Relaxed structures: In2GaAlO6

One point defect at a time was put into In2GaAlO6: O vacancy (next to 1 Al); O vacancy (next to 1 Ga and 3 In); Ga interstitial. The perfect cell has 30 atoms. Its lattice was held, and the atoms relaxed.

A neutral O vacancy (next to 1 Al) in In2GaAlO6 (P-6m2), 30-atom cell, relaxed in PBEsol (VASP):
{"group": "P31m", "cell": {"a": 5.704, "c": 11.985}, "sites": [["Al", "1a", 0, 0, 0.986], ["Al", "2b", "1/3", "2/3", 0.0025], ["Ga", "3c", 0, 0.6634, 0.4983], ["In", "3c", 0, 0.316, 0.2434], ["In", "3c", 0, 0.3357, 0.7506], ["O", "1a", 0, 0, 0.8365], ["O", "2b", "1/3", "2/3", 0.1553], ["O", "2b", "1/3", "2/3", 0.8475], ["O", "3c", 0, 0.3186, 0.0044], ["O", "3c", 0, 0.3288, 0.5045], ["O", "3c", 0, 0.6502, 0.3367], ["O", "3c", 0, 0.6644, 0.6656]]}

A neutral Ga interstitial in In2GaAlO6 (P-6m2), 30-atom cell, relaxed in PBEsol (VASP):
{"group": "P31m", "cell": {"a": 5.704, "c": 11.985}, "sites": [["Al", "3c", 0, 0.6419, 0.0126], ["Ga", "1a", 0, 0, 0.8517], ["Ga", "3c", 0, 0.3531, 0.4872], ["In", "1a", 0, 0, 0.2455], ["In", "1a", 0, 0, 0.6616], ["In", "2b", "1/3", "2/3", 0.2481], ["In", "2b", "1/3", "2/3", 0.7558], ["O", "1a", 0, 0, 0.0061], ["O", "1a", 0, 0, 0.491], ["O", "2b", "1/3", "2/3", 0.0145], ["O", "2b", "1/3", "2/3", 0.479], ["O", "3c", 0, 0.3291, 0.3286], ["O", "3c", 0, 0.388, 0.6517], ["O", "3c", 0, 0.6429, 0.8601], ["O", "3c", 0, 0.6685, 0.1609]]}
